Relaxed structures: Sc3AlN4

In Sc3AlN4, one Sc atom in 12 (site 2 of 2) was replaced by Ti, Zr or Sn. All runs used one cell of 32 atoms, in which the atoms and the lattice relaxed.

Ti substituting for Sc (site 2 of 2) in Sc3AlN4 (I4/mmm), 1 in 12, relaxed in PBE (VASP):
{"group": "I4/mmm", "cell": {"a": 6.261, "c": 17.514}, "sites": [["Al", "4c", 0, 0.5, 0], ["Al", "4e", 0, 0, 0.252], ["N", "4e", 0, 0, 0.1258], ["N", "4e", 0, 0, 0.3708], ["N", "8f", 0.25, 0.25, 0.25], ["N", "8g", 0, 0.5, 0.1186], ["N", "8h", 0.2427, 0.2427, 0], ["Sc", "2b", 0, 0, 0.5], ["Sc", "4d", 0, 0.5, 0.25], ["Sc", "16m", 0.2491, 0.2491, 0.1245], ["Ti", "2a", 0, 0, 0]]}

Zr substituting for Sc (site 2 of 2) in Sc3AlN4 (I4/mmm), 1 in 12, relaxed in PBE (VASP):
{"group": "I4/mmm", "cell": {"a": 6.308, "c": 17.553}, "sites": [["Al", "4c", 0, 0.5, 0], ["Al", "4e", 0, 0, 0.2501], ["N", "4e", 0, 0, 0.1294], ["N", "4e", 0, 0, 0.3695], ["N", "8f", 0.25, 0.25, 0.25], ["N", "8g", 0, 0.5, 0.1188], ["N", "8h", 0.2489, 0.2489, 0], ["Sc", "2b", 0, 0, 0.5], ["Sc", "4d", 0, 0.5, 0.25], ["Sc", "16m", 0.2486, 0.2486, 0.3741], ["Zr", "2a", 0, 0, 0]]}

Sn substituting for Sc (site 2 of 2) in Sc3AlN4 (I4/mmm), 1 in 12, relaxed in PBE (VASP):
{"group": "I4/mmm", "cell": {"a": 6.292, "c": 17.637}, "sites": [["Al", "4c", 0, 0.5, 0], ["Al", "4e", 0, 0, 0.2509], ["N", "4e", 0, 0, 0.1317], ["N", "4e", 0, 0, 0.3701], ["N", "8f", 0.25, 0.25, 0.25], ["N", "8g", 0, 0.5, 0.1184], ["N", "8h", 0.2484, 0.2484, 0], ["Sc", "2b", 0, 0, 0.5], ["Sc", "4d", 0, 0.5, 0.25], ["Sc", "16m", 0.2495, 0.2495, 0.3737], ["Sn", "2a", 0, 0, 0]]}
